Crystal record: CsRbAg2F6 (I422)

CsRbAg2F6 was modelled from CsAgF3 (I4/mcm) by replacing 50% of the Cs by Rb in an ordered pattern.

VASP relaxed the cell in r2SCAN, with PBE PAW potentials (F, Rb_sv, Ag, Cs_sv), a 520 eV cutoff, Gaussian smearing of 0.1 eV. A copy was also relaxed with PBEsol (GPAW).

Computing times, on virtual CPUs of a shared Intel Xeon server
Method | k-points | One run
r2SCAN (VASP) | 8×8×8 | not given
r2SCAN (GPAW) | 8×8×8 | 4.5 min on 8 CPUs
PBEsol (GPAW) | 8×8×8 | 2.3 min on 6 CPUs
MS2 (GPAW) | 8×8×8 | 5.4 min on 6 CPUs
One run is the wall time to compute the 10-atom cell from scratch, at fixed geometry with those k-points, plus any analysis of its bands, orbitals and charges, which differs between methods.

The density of states is a broadened average over interpolated bands, and can be 20% or more from the value at the Fermi level itself.

Tetragonal, I422 (No. 97), with a = 6.245 Å, c = 8.711 Å
F 8j (0.261, 0.239, 1/4), 4c (0, 1/2, 0)
Ag 4d (0, 1/2, 1/4)
Rb 2a (0, 0, 0)
Cs 2b (0, 0, 1/2)

Method | Formation energy (eV/atom) | Volume per atom (Å³) | Density of states within 0.4 eV of E_F (states/eV per atom)
r2SCAN | −2.093 | 16.99 | 0.26
PBEsol | −1.856 | 16.80 | 0.25

It has no band gap in r2SCAN, and the states at the Fermi level are mainly Ag d and F p.

The machine-learned potential PET-MAD-S 1.6 relaxes the crystal into a higher symmetry, or very nearly so.